Relaxed structures: MgTl2Cl4

Films of MgTl2Cl4 were cut with (001), (010), (100) or (110) faces. Each has the bulk's composition, and bare surfaces. Indices refer to the conventional cell of the ordered crystal (C2/m). The in-plane lattice was held at the bulk's, and all atoms relaxed.

MgTl2Cl4 (C2/m), relaxed in PBEsol:
{"group": "C2/m", "cell": {"a": 12.621, "b": 3.797, "c": 8.25, "beta": 113.68}, "sites": [["Cl", "4i", 0.0402, 0, 0.3187], ["Cl", "4i", 0.1437, 0.5, 0.0489], ["Mg", "2a", 0, 0, 0], ["Tl", "4i", 0.1528, 0.5, 0.6764]]}

The (001) surface of MgTl2Cl4 (C2/m), 15.1 Å film, relaxed in HSE06:
14
Lattice="3.8781 0 0 -1.9391 6.6212 0 0 0 25.4472" pbc="T T F"
Tl 1.939 0.657 6.538
Cl 0 2.9 6.518
Cl 1.939 5.197 8.482
Mg 0 3.559 8.874
Cl 1.939 1.872 9.307
Cl 0 4.137 11.274
Tl 1.939 6.575 11.307
Tl 1.939 3.855 14.14
Cl 0 6.293 14.173
Cl 0 1.937 16.141
Mg 1.939 0.25 16.573
Cl 1.939 5.233 16.965
Cl 1.939 0.908 18.929
Tl 0 3.151 18.909

The (001) surface of MgTl2Cl4 (C2/m), 15.1 Å film, relaxed in PBEsol:
14
Lattice="3.797 0 0 -1.8985 6.3106 0 0 0 25.4472" pbc="T T F"
Tl 1.898 0.548 6.582
Cl 0 2.789 6.552
Cl 1.898 5.033 8.569
Mg 0 3.383 8.917
Cl 1.898 1.712 9.331
Cl 0 3.904 11.335
Tl 0 0.022 11.398
Tl 1.898 3.608 14.049
Cl 0 6.037 14.112
Cl 0 1.918 16.116
Mg 1.898 0.247 16.531
Cl 1.898 4.907 16.878
Cl 1.898 0.841 18.895
Tl 0 3.082 18.865

The (001) surface of MgTl2Cl4 (C2/m), 15.1 Å film, relaxed in r2SCAN:
14
Lattice="3.8303 0 0 -1.9152 6.3715 0 0 0 25.4472" pbc="T T F"
Tl 1.915 0.546 6.488
Cl 0 2.823 6.495
Cl 1.915 5.071 8.521
Mg 0 3.419 8.868
Cl 1.915 1.738 9.271
Cl 0 3.936 11.295
Tl 0 0.044 11.382
Tl 1.915 3.621 14.065
Cl 0 6.1 14.153
Cl 0 1.927 16.176
Mg 1.915 0.246 16.579
Cl 1.915 4.965 16.927
Cl 1.915 0.842 18.952
Tl 0 3.119 18.959

The (010) surface of MgTl2Cl4 (C2/m), 9.5 Å film, relaxed in HSE06:
35
Lattice="12.5049 0.1829 0 -2.1634 8.0891 0 0 0 20.5941" pbc="T T F"
Cl 5.869 2.171 5.884
Cl 4.472 6.101 5.884
Tl 0.932 3.305 6.233
Tl 9.409 4.967 6.233
Cl 1.664 0.632 6.594
Cl 8.678 7.64 6.594
Mg 5.171 4.136 6.827
Tl 4.368 0.327 7.964
Tl 5.973 7.945 7.964
Cl 11.55 2.497 8.262
Cl -1.208 5.775 8.262
Mg 0 0 8.385
Cl 3.501 3.467 8.404
Cl 6.841 4.805 8.404
Cl 1.555 0.671 10.297
Cl 6.059 1.908 10.297
Tl 0.81 3.828 10.297
Mg 5.171 4.136 10.297
Tl 9.531 4.444 10.297
Cl 4.283 6.364 10.297
Cl 8.786 7.601 10.297
Mg 0 0 12.21
Cl 3.501 3.467 12.19
Cl 6.841 4.805 12.19
Cl 11.55 2.497 12.332
Cl -1.208 5.775 12.332
Tl 4.368 0.327 12.63
Tl 5.973 7.945 12.63
Mg 5.171 4.136 13.767
Cl 1.664 0.632 14
Cl 8.678 7.64 14
Tl 0.932 3.305 14.361
Tl 9.409 4.967 14.361
Cl 5.869 2.171 14.71
Cl 4.472 6.101 14.71

The (010) surface of MgTl2Cl4 (C2/m), 9.5 Å film, relaxed in PBEsol:
35
Lattice="11.9885 -0.0005 0 -2.189 7.9546 0 0 0 20.5941" pbc="T T F"
Cl 5.765 2.034 6.019
Cl 4.034 5.92 6.019
Tl 0.849 3.396 6.412
Tl 8.95 4.558 6.412
Cl 1.6 0.705 6.608
Cl 8.199 7.249 6.608
Mg 4.9 3.977 6.867
Tl 4.191 0.21 8.047
Tl 5.608 7.744 8.047
Cl 10.906 2.264 8.304
Cl -1.107 5.69 8.304
Mg 0 0 8.383
Cl 3.273 3.245 8.46
Cl 6.527 4.709 8.46
Cl 1.525 0.709 10.297
Cl 5.88 1.774 10.297
Tl 0.703 3.774 10.297
Mg 4.9 3.977 10.297
Tl 9.097 4.18 10.297
Cl 3.919 6.18 10.297
Cl 8.274 7.245 10.297
Cl 3.273 3.245 12.134
Cl 6.527 4.709 12.134
Mg 0 0 12.211
Cl 10.906 2.264 12.29
Cl -1.107 5.69 12.29
Tl 4.191 0.21 12.547
Tl 5.608 7.744 12.547
Mg 4.9 3.977 13.727
Cl 1.6 0.705 13.986
Cl 8.199 7.249 13.986
Tl 0.849 3.396 14.182
Tl 8.95 4.558 14.182
Cl 5.765 2.034 14.575
Cl 4.034 5.92 14.575

The (010) surface of MgTl2Cl4 (C2/m), 9.5 Å film, relaxed in r2SCAN:
35
Lattice="12.1921 -0.0444 0 -2.2553 8.0225 0 0 0 20.5941" pbc="T T F"
Cl 5.813 2.048 5.984
Cl 4.124 5.93 5.984
Tl 0.878 3.401 6.344
Tl 9.059 4.577 6.344
Cl 1.617 0.693 6.588
Cl 8.32 7.286 6.588
Mg 4.968 3.989 6.859
Tl 4.231 0.154 8.034
Tl 5.706 7.824 8.034
Cl 11.137 2.238 8.294
Cl -1.201 5.74 8.294
Mg 0 0 8.376
Cl 3.338 3.261 8.448
Cl 6.599 4.717 8.448
Cl 1.541 0.696 10.297
Cl 5.961 1.781 10.297
Tl 0.73 3.868 10.297
Mg 4.968 3.989 10.297
Tl 9.207 4.11 10.297
Cl 3.976 6.197 10.297
Cl 8.396 7.282 10.297
Cl 3.338 3.261 12.146
Cl 6.599 4.717 12.146
Mg 0 0 12.218
Cl 11.137 2.238 12.3
Cl -1.201 5.74 12.3
Tl 4.231 0.154 12.56
Tl 5.706 7.824 12.56
Mg 4.968 3.989 13.735
Cl 1.617 0.693 14.006
Cl 8.32 7.286 14.006
Tl 0.878 3.401 14.251
Tl 9.059 4.577 14.251
Cl 5.813 2.048 14.61
Cl 4.124 5.93 14.61

The (100) surface of MgTl2Cl4 (C2/m), 11.6 Å film, relaxed in HSE06:
14
Lattice="3.8781 0 0 0 8.3738 0 0 0 22.312" pbc="T T F"
Cl 0 5.992 6.418
Tl 0 0.729 6.519
Cl 1.939 3.2 7.81
Mg 1.939 5.66 7.988
Cl 1.939 8.115 8.553
Cl 0 5.425 9.767
Tl 0 2.409 10.134
Tl 1.939 6.62 12.178
Cl 1.939 3.604 12.545
Cl 0 0.914 13.759
Mg 0 3.369 14.324
Cl 0 5.829 14.501
Tl 1.939 8.3 15.793
Cl 1.939 3.037 15.894

The (100) surface of MgTl2Cl4 (C2/m), 11.6 Å film, relaxed in PBEsol:
14
Lattice="3.797 0 0 0 8.2503 0 0 0 22.312" pbc="T T F"
Cl 0 5.946 6.54
Tl 0 0.774 6.729
Cl 1.898 3.113 7.9
Mg 1.898 5.58 8.111
Cl 1.898 8.018 8.768
Cl 0 5.301 9.862
Tl 0 2.291 10.216
Tl 1.898 6.605 12.096
Cl 1.898 3.594 12.45
Cl 0 0.877 13.544
Mg 0 3.316 14.201
Cl 0 5.783 14.412
Tl 1.898 8.122 15.583
Cl 1.898 2.95 15.772

The (100) surface of MgTl2Cl4 (C2/m), 11.6 Å film, relaxed in r2SCAN:
14
Lattice="3.8303 0 0 0 8.3334 0 0 0 22.312" pbc="T T F"
Cl 0 5.967 6.486
Tl 0 0.766 6.629
Cl 1.915 3.142 7.861
Mg 1.915 5.613 8.059
Cl 1.915 8.069 8.683
Cl 0 5.348 9.828
Tl 0 2.305 10.211
Tl 1.915 6.68 12.101
Cl 1.915 3.638 12.484
Cl 0 0.916 13.629
Mg 0 3.373 14.253
Cl 0 5.844 14.451
Tl 1.915 8.219 15.683
Cl 1.915 3.019 15.826

The (110) surface of MgTl2Cl4 (C2/m), 10.8 Å film, relaxed in HSE06:
21
Lattice="8.3733 -0.0572 0 -2.616 6.384 0 0 0 22.7859" pbc="T T F"
Tl 5.209 0.827 6.394
Cl -0.253 0.845 6.5
Cl 3.506 4.604 7.404
Cl -0.187 5.415 7.604
Mg 5.808 5.221 7.972
Tl 0.838 2.783 8.592
Cl 6.051 2.901 9.001
Tl 2.22 6.04 10.155
Cl 5.496 6.106 10.21
Cl 3.342 3.477 11.271
Mg 5.774 3.847 11.393
Cl -0.167 4.274 11.515
Cl 6.052 1.587 12.576
Tl 0.955 1.711 12.631
Cl 5.498 4.793 13.785
Tl 2.337 4.968 14.193
Mg 5.74 2.473 14.814
Cl 3.362 2.336 15.182
Cl -0.331 3.147 15.382
Cl 6.044 0.522 16.286
Tl 0.582 0.54 16.392

The (110) surface of MgTl2Cl4 (C2/m), 10.8 Å film, relaxed in PBEsol:
21
Lattice="8.2503 0.0003 0 -2.5347 6.0831 0 0 0 22.7859" pbc="T T F"
Cl -0.263 0.887 6.53
Tl 5.073 0.943 6.595
Cl 3.464 4.399 7.49
Cl -0.091 5.3 7.771
Mg 5.76 5.07 8.013
Tl 0.92 2.643 8.696
Cl 6.046 2.769 9.027
Tl 2.176 5.834 10.151
Cl 5.407 5.945 10.239
Cl 3.296 3.282 11.247
Mg 5.716 3.714 11.393
Cl -0.115 4.146 11.538
Cl 6.024 1.483 12.547
Tl 1.005 1.593 12.634
Cl 5.385 4.658 13.758
Tl 2.261 4.784 14.09
Mg 5.671 2.357 14.773
Cl 3.272 2.127 15.014
Cl -0.284 3.029 15.296
Tl 0.643 0.401 16.191
Cl 5.978 0.458 16.256

The (110) surface of MgTl2Cl4 (C2/m), 10.8 Å film, relaxed in r2SCAN:
21
Lattice="8.3334 0.0439 0 -2.5281 6.1542 0 0 0 22.7859" pbc="T T F"
Cl -0.273 0.871 6.506
Tl 5.126 0.985 6.523
Cl 3.536 4.484 7.449
Cl -0.095 5.321 7.73
Mg 5.836 5.15 7.988
Tl 0.969 2.659 8.665
Cl 6.119 2.841 9.021
Tl 2.204 5.955 10.157
Cl 5.489 6.032 10.216
Cl 3.363 3.365 11.246
Mg 5.793 3.796 11.393
Cl -0.111 4.183 11.54
Tl 1.048 1.592 12.629
Cl 6.096 1.559 12.57
Cl 5.466 4.751 13.765
Tl 2.283 4.888 14.121
Mg 5.75 2.441 14.798
Cl 3.347 2.226 15.056
Cl -0.284 3.064 15.337
Tl 0.654 0.408 16.263
Cl 6.053 0.522 16.28
